Relaxed structures: TaNb6Pd

One point defect at a time was put into TaNb6Pd: Nb-on-Pd antisite; Ta vacancy; Pd-on-Ta antisite. The perfect cell has 32 atoms. Its lattice was held, and the atoms relaxed.

TaNb6Pd (I4/mmm), relaxed in PBEsol (VASP):
{"group": "I4/mmm", "cell": {"a": 4.597, "c": 12.969}, "sites": [["Nb", "4e", 0, 0, 0.2457], ["Nb", "8g", 0, 0.5, 0.1259], ["Pd", "2b", 0, 0, 0.5], ["Ta", "2a", 0, 0, 0]]}

A neutral Nb-on-Pd antisite in TaNb6Pd (I4/mmm), 32-atom cell, relaxed in r2SCAN (VASP):
{"group": "I4/mmm", "cell": {"a": 6.559, "c": 26.171}, "sites": [["Nb", "2a", 0, 0, 0], ["Nb", "4e", 0, 0, 0.1277], ["Nb", "4e", 0, 0, 0.3733], ["Nb", "8g", 0, 0.5, 0.1232], ["Nb", "16m", 0.2484, 0.2484, 0.0634], ["Nb", "16m", 0.2493, 0.2493, 0.3126], ["Pd", "2b", 0, 0, 0.5], ["Pd", "4d", 0, 0.5, 0.25], ["Ta", "4c", 0, 0.5, 0], ["Ta", "4e", 0, 0, 0.2497]]}

A neutral Nb-on-Pd antisite in TaNb6Pd (I4/mmm), 32-atom cell, relaxed in PBEsol (VASP):
{"group": "I4/mmm", "cell": {"a": 6.502, "c": 25.937}, "sites": [["Nb", "2a", 0, 0, 0], ["Nb", "4e", 0, 0, 0.1276], ["Nb", "4e", 0, 0, 0.3739], ["Nb", "8g", 0, 0.5, 0.1235], ["Nb", "16m", 0.2484, 0.2484, 0.0634], ["Nb", "16m", 0.2493, 0.2493, 0.3126], ["Pd", "2b", 0, 0, 0.5], ["Pd", "4d", 0, 0.5, 0.25], ["Ta", "4c", 0, 0.5, 0], ["Ta", "4e", 0, 0, 0.2499]]}

A neutral Ta vacancy in TaNb6Pd (I4/mmm), 32-atom cell, relaxed in r2SCAN (VASP):
{"group": "I4/mmm", "cell": {"a": 6.559, "c": 26.171}, "sites": [["Nb", "4e", 0, 0, 0.1228], ["Nb", "4e", 0, 0, 0.3775], ["Nb", "8g", 0, 0.5, 0.1257], ["Nb", "16m", 0.2457, 0.2457, 0.0615], ["Nb", "16m", 0.2496, 0.2496, 0.3139], ["Pd", "4c", 0, 0.5, 0], ["Pd", "4e", 0, 0, 0.2494], ["Ta", "2b", 0, 0, 0.5], ["Ta", "4d", 0, 0.5, 0.25]]}

A neutral Ta vacancy in TaNb6Pd (I4/mmm), 32-atom cell, relaxed in PBEsol (VASP):
{"group": "I4/mmm", "cell": {"a": 6.502, "c": 25.937}, "sites": [["Nb", "4e", 0, 0, 0.1227], ["Nb", "4e", 0, 0, 0.3772], ["Nb", "8g", 0, 0.5, 0.1254], ["Nb", "16m", 0.246, 0.246, 0.0615], ["Nb", "16m", 0.2499, 0.2499, 0.314], ["Pd", "4c", 0, 0.5, 0], ["Pd", "4e", 0, 0, 0.2496], ["Ta", "2b", 0, 0, 0.5], ["Ta", "4d", 0, 0.5, 0.25]]}

A neutral Pd-on-Ta antisite in TaNb6Pd (I4/mmm), 32-atom cell, relaxed in r2SCAN (VASP):
{"group": "I4/mmm", "cell": {"a": 6.559, "c": 26.171}, "sites": [["Nb", "4e", 0, 0, 0.1215], ["Nb", "4e", 0, 0, 0.3754], ["Nb", "8g", 0, 0.5, 0.1265], ["Nb", "16m", 0.2475, 0.2475, 0.437], ["Nb", "16m", 0.2483, 0.2483, 0.1865], ["Pd", "2a", 0, 0, 0], ["Pd", "4c", 0, 0.5, 0], ["Pd", "4e", 0, 0, 0.2503], ["Ta", "2b", 0, 0, 0.5], ["Ta", "4d", 0, 0.5, 0.25]]}

A neutral Pd-on-Ta antisite in TaNb6Pd (I4/mmm), 32-atom cell, relaxed in PBEsol (VASP):
{"group": "I4/mmm", "cell": {"a": 6.502, "c": 25.937}, "sites": [["Nb", "4e", 0, 0, 0.1215], ["Nb", "4e", 0, 0, 0.3751], ["Nb", "8g", 0, 0.5, 0.1262], ["Nb", "16m", 0.2476, 0.2476, 0.437], ["Nb", "16m", 0.2483, 0.2483, 0.1865], ["Pd", "2a", 0, 0, 0], ["Pd", "4c", 0, 0.5, 0], ["Pd", "4e", 0, 0, 0.2502], ["Ta", "2b", 0, 0, 0.5], ["Ta", "4d", 0, 0.5, 0.25]]}
